Relaxed structures: GeSi3O8

In GeSi3O8, one O atom in 32 (site 3 of 3) was replaced by N or F. All runs used one cell of 48 atoms, in which the atoms and the lattice relaxed.

N substituting for O (site 3 of 3) in GeSi3O8 (Cmmm), 1 in 32, spin-polarized, relaxed in PBEsol:
{"group": "Fmm2", "cell": {"a": 10.959, "b": 11.983, "c": 12.08}, "sites": [["Ge", "4a", 0, 0, 0.2498], ["Ge", "4a", 0, 0, 0.7502], ["Ge", "8c", 0, 0.2494, 0.9997], ["N", "4a", 0, 0, 0.5944], ["O", "4a", 0, 0, 0.0926], ["O", "4a", 0, 0, 0.4054], ["O", "4a", 0, 0, 0.9073], ["O", "8b", 0.25, 0.25, 0.153], ["O", "8b", 0.25, 0.25, 0.3474], ["O", "8c", 0, 0.2494, 0.6572], ["O", "8c", 0, 0.2499, 0.8427], ["O", "8d", 0.2484, 0, 0.0966], ["O", "8d", 0.2498, 0, 0.903], ["O", "16e", 0.1306, 0.151, 0.4998], ["O", "16e", 0.1307, 0.0993, 0.2497], ["O", "16e", 0.1308, 0.151, 0], ["O", "16e", 0.1319, 0.0996, 0.7512], ["Si", "8b", 0.25, 0.25, 0.0004], ["Si", "8d", 0.1269, 0, 0.0001], ["Si", "8d", 0.1283, 0, 0.4991], ["Si", "8d", 0.2498, 0, 0.2494], ["Si", "16e", 0.1272, 0.2499, 0.7501]]}

F substituting for O (site 3 of 3) in GeSi3O8 (Cmmm), 1 in 32, relaxed in PBEsol:
{"group": "Fmm2", "cell": {"a": 11.03, "b": 11.941, "c": 12.215}, "sites": [["F", "4a", 0, 0, 0.5853], ["Ge", "4a", 0, 0, 0.2497], ["Ge", "4a", 0, 0, 0.7646], ["Ge", "8c", 0, 0.2499, 0.5001], ["O", "4a", 0, 0, 0.0958], ["O", "4a", 0, 0, 0.4068], ["O", "4a", 0, 0, 0.9162], ["O", "8b", 0.25, 0.25, 0.1521], ["O", "8b", 0.25, 0.25, 0.3485], ["O", "8c", 0, 0.2487, 0.8426], ["O", "8c", 0, 0.2489, 0.6574], ["O", "8d", 0.2466, 0, 0.9021], ["O", "8d", 0.2493, 0, 0.5946], ["O", "16e", 0.1301, 0.149, 0.4998], ["O", "16e", 0.1307, 0.1515, 0.0012], ["O", "16e", 0.1311, 0.0991, 0.2501], ["O", "16e", 0.1373, 0.1013, 0.7494], ["Si", "8b", 0.25, 0.25, 0.0004], ["Si", "8d", 0.1267, 0, 0.0038], ["Si", "8d", 0.1333, 0, 0.4907], ["Si", "8d", 0.2497, 0, 0.7472], ["Si", "16e", 0.128, 0.2491, 0.75]]}
